Relaxed structures: CuI

Sheets with different numbers of (0001) layers were taken from layered CuI, stacked as in the bulk. Each sheet stands free in vacuum, and its atoms and in-plane lattice relaxed.

A sheet of CuI (P3m1), 4 layers, relaxed in PBE+D3(BJ) (GPAW):
16
Lattice="4.0913 0 0 -2.0456 3.5431 0 0 0 38.0743" pbc="T T F"
I 0 0 6.398
Cu 0 2.362 7.679
Cu 0 0 9.011
I 0 2.362 10.279
I 0 0 13.556
Cu 0 2.362 14.823
Cu 0 0 16.163
I 0 2.362 17.429
I 0 0 20.674
Cu 2.046 1.181 21.934
Cu 0 0 23.279
I 2.046 1.181 24.543
I 0 0 27.79
Cu 0 2.362 29.053
Cu 0 0 30.39
I 0 2.362 31.668
